Cubic CoPtAl from first principles

This crystal was derived from CoCuAl (I-4m2; itself made from Al2Cu by substitution) by replacing Cu by Pt.

How was it computed?
PBEsol: plane-wave DFT (VASP), gave the structure
SevenNet-0: machine-learned potential, relaxed for itself
LAK: meta-GGA DFT (VASP), relaxed for itself

Computing times, on virtual CPUs of a shared server
Method | k-points | One run
PBEsol (VASP) | 13×13×13 | 83 s on 1 CPU
LAK (VASP) | 13×13×13 | 4 min on 4 CPUs
SevenNet-0 | n/a | under 1 s on 1 CPU
One run is the wall time to compute the 3-atom cell from scratch, at fixed geometry with those k-points, plus any analysis of its bands, orbitals and charges, which differs between methods.

The plasma energy is the unscreened one, from the bands' slopes on the Fermi surface, which was sampled on a fine grid of its own, and not on the k-mesh. It is not the plasmon's energy, which is shifted by transitions between bands. Among metals that have been measured, Drude fits to optical data mostly come within 10% of such values for simple and noble metals. They are up to about 40% lower for transition metals and their compounds, and lower still for strongly correlated ones. Spin-orbit coupling can matter with Pt: in tests on metals with 5d elements, it lowered the plasma energy by 5% typically and 17% at most. Bulk CoPtAl was computed with parallel spins. At its relaxed geometry under PBEsol, the lower of two antiparallel starts ends about 110 meV per magnetic atom higher, and no other order was tried.

Where are the atoms?
The crystal is cubic (F-43m). Its primitive cell in extended XYZ format, in Å:
3
Lattice="-2.032 2.032 2.8737 2.032 -2.032 2.8737 2.032 2.032 -2.8737" pbc="T T T"
Al 2.032 0 1.437
Co 0 2.032 1.437
Pt 0 0 2.874

What does the calculation predict?
Property | PBEsol | SevenNet-0 | LAK
Formation energy (eV/atom) | −0.206 | −0.227 | n/a
Spin moment per atom (μB) | 0.59 | n/a | 0.75
Volume per atom (Å³) | 15.82 | 16.95 | 16.69
Drude plasma energy (mean over directions), in eV | 5.11 | n/a | n/a

It has no band gap in PBEsol, and the states at the Fermi level are mainly Co d.

What is known of its stability?
At 0 K, PBEsol finds no imaginary vibration at the zone centre.